Relaxed structures: MgZn7O8

One point defect at a time was put into MgZn7O8: O vacancy (site 3 of 6); Zn vacancy (site 1 of 5). The perfect cell has 32 atoms. Its lattice was held, and the atoms relaxed.

MgZn7O8 (Cm), relaxed in r2SCAN (VASP):
{"group": "Cm", "cell": {"a": 10.417, "b": 6.49, "c": 7.662, "beta": 132.82}, "sites": [["Mg", "2a", 0.0842, 0, 0.6665], ["O", "2a", 0.3925, 0, 0.6677], ["O", "2a", 0.3953, 0.5, 0.6666], ["O", "2a", 0.4759, 0, 0.333], ["O", "2a", 0.4772, 0.5, 0.3353], ["O", "4b", 0.1433, 0.2501, 0.1669], ["O", "4b", 0.2251, 0.2488, 0.8317], ["Zn", "2a", 0.0834, 0.5, 0.6674], ["Zn", "2a", 0.1667, 0, 0.3332], ["Zn", "2a", 0.167, 0.5, 0.3345], ["Zn", "4b", 0.3334, 0.2515, 0.1655], ["Zn", "4b", 0.4165, 0.2521, 0.8338]]}

MgZn7O8 (Cm), relaxed in PBEsol (VASP):
{"group": "Cm", "cell": {"a": 10.428, "b": 6.481, "c": 7.661, "beta": 132.89}, "sites": [["Mg", "2a", 0.4175, 0, 0.3336], ["O", "2a", 0.1424, 0, 0.6663], ["O", "2a", 0.1431, 0.5, 0.6655], ["O", "2a", 0.2251, 0.5, 0.3329], ["O", "2a", 0.2283, 0, 0.3336], ["O", "4b", 0.3933, 0.2494, 0.1675], ["O", "4b", 0.477, 0.2495, 0.8334], ["Zn", "2a", 0.332, 0, 0.6656], ["Zn", "2a", 0.3343, 0.5, 0.668], ["Zn", "2a", 0.415, 0.5, 0.3315], ["Zn", "4b", 0.0825, 0.2481, 0.1665], ["Zn", "4b", 0.1677, 0.2516, 0.8341]]}

A neutral O vacancy (site 3 of 6) in MgZn7O8 (Cm), 32-atom cell, relaxed in r2SCAN (VASP):
31
Lattice="0 -6.4895 0 -5.2089 0 -5.6208 5.2083 0 -5.6202" pbc="T T T"
Zn -0.018 -5.036 -10.188
Zn -0.018 -1.453 -10.188
O -0.575 -3.245 -9.4
Zn -0.031 0 -7.748
O -3.221 -3.245 -7.504
Zn 0.001 -3.245 -7.501
O 1.995 -3.245 -7.501
O -3.222 0 -7.506
O 1.975 0 -7.513
Zn -2.607 -4.872 -6.55
O -0.608 -4.909 -6.61
Zn 2.597 -4.869 -6.56
Zn -2.607 -1.617 -6.55
O -0.608 -1.58 -6.61
Zn 2.597 -1.621 -6.56
O -3.224 -4.87 -4.677
Zn -0.006 -4.851 -4.714
O 1.991 -4.871 -4.678
O -3.224 -1.62 -4.677
Zn -0.006 -1.638 -4.714
O 1.991 -1.619 -4.678
Mg -2.629 -3.245 -3.751
Zn 2.641 -3.245 -3.76
Zn -2.562 0 -3.761
O -0.645 -3.245 -3.733
O -0.572 0 -3.737
Mg 2.498 0 -3.748
Zn -0.005 -3.245 -1.822
Zn -0.01 0 -1.831
O -0.614 -4.881 -0.86
O -0.614 -1.609 -0.86

A neutral O vacancy (site 3 of 6) in MgZn7O8 (Cm), 32-atom cell, relaxed in PBEsol (VASP):
31
Lattice="0 -6.4814 0 -5.2142 0 -5.613 5.2142 0 -5.613" pbc="T T T"
Zn -0.017 -5.031 -10.174
Zn -0.017 -1.45 -10.174
O -0.578 -3.241 -9.386
Zn -0.03 0 -7.745
O -3.228 -3.241 -7.486
Zn 0.004 -3.241 -7.491
O 1.993 -3.241 -7.483
O -3.228 0 -7.489
O 1.971 0 -7.501
O -0.612 -4.905 -6.607
Zn 2.602 -4.863 -6.551
O -0.612 -1.576 -6.607
Zn 2.602 -1.618 -6.551
Zn -2.608 -4.868 -6.538
Zn -2.608 -1.614 -6.538
O -3.235 -4.87 -4.67
O 1.992 -4.859 -4.673
Zn -0.001 -4.845 -4.716
O -3.235 -1.611 -4.67
Zn -0.001 -1.636 -4.716
O 1.992 -1.622 -4.673
Zn -2.563 0 -3.751
Mg -2.63 -3.241 -3.745
O -0.639 -3.241 -3.732
Zn 2.645 -3.241 -3.746
O -0.575 0 -3.736
Mg 2.517 0 -3.742
Zn -0.004 -3.241 -1.824
Zn -0.006 0 -1.831
O -0.618 -4.875 -0.859
O -0.618 -1.606 -0.859

A neutral Zn vacancy (site 1 of 5) in MgZn7O8 (Cm), 32-atom cell, spin-polarized, relaxed in r2SCAN (VASP):
31
Lattice="0 -6.4895 0 -5.2089 0 -5.6208 5.2083 0 -5.6202" pbc="T T T"
Zn 0.018 -4.879 -10.29
Zn -0.018 -1.618 -10.31
O -0.618 -3.25 -9.357
O -0.63 -0.003 -9.355
O 1.94 -6.295 -7.566
O 1.918 -3.434 -7.571
O -3.227 -6.476 -7.517
O -3.222 -3.261 -7.502
Zn 0.012 -3.237 -7.466
Zn 0.02 -0.01 -7.476
Zn -2.614 -4.882 -6.567
O -0.642 -4.873 -6.552
Zn -2.671 -1.609 -6.557
O -0.662 -1.621 -6.562
Zn 2.637 -4.839 -6.506
O -3.218 -4.853 -4.712
Zn 0.008 -4.859 -4.688
O 1.991 -4.876 -4.661
O -3.22 -1.619 -4.659
Zn 0.024 -1.637 -4.715
O 1.917 -1.63 -4.507
Zn -2.608 -6.475 -3.756
O -0.646 -3.251 -3.758
Mg -2.607 -3.245 -3.755
Zn 2.61 -3.233 -3.766
O -0.627 0.001 -3.766
Mg 2.616 0 -3.759
Zn -0.016 -3.24 -1.889
Zn -0.019 -0.011 -1.884
O -0.6 -4.869 -0.933
O -0.426 -1.627 -0.942

A neutral Zn vacancy (site 1 of 5) in MgZn7O8 (Cm), 32-atom cell, spin-polarized, relaxed in PBEsol (VASP):
31
Lattice="0 -6.4814 0 -5.2142 0 -5.613 5.2142 0 -5.613" pbc="T T T"
Zn 0.019 -4.873 -10.279
Zn -0.018 -1.615 -10.305
O -0.619 -3.244 -9.345
O -0.621 -0.004 -9.342
O -3.236 -6.461 -7.501
O 1.952 -6.327 -7.548
O 1.914 -3.392 -7.544
O -3.22 -3.263 -7.492
Zn 0.021 -3.228 -7.452
Zn 0.044 -0.019 -7.466
Zn -2.608 -4.876 -6.554
Zn -2.676 -1.605 -6.554
O -0.638 -4.872 -6.544
Zn 2.617 -4.834 -6.528
O -0.671 -1.618 -6.55
Zn 0.018 -4.854 -4.681
O 1.995 -4.866 -4.666
O -3.225 -4.847 -4.703
O -3.226 -1.607 -4.662
Zn 0.027 -1.636 -4.704
O 1.911 -1.631 -4.498
O -0.632 -6.478 -3.76
O -0.643 -3.252 -3.751
Zn 2.61 -3.227 -3.772
Mg 2.62 -0.005 -3.758
Zn -2.617 -6.468 -3.739
Mg -2.614 -3.229 -3.734
Zn -0.011 -3.236 -1.886
Zn -0.025 -0.014 -1.877
O -0.614 -4.863 -0.932
O -0.418 -1.629 -0.944
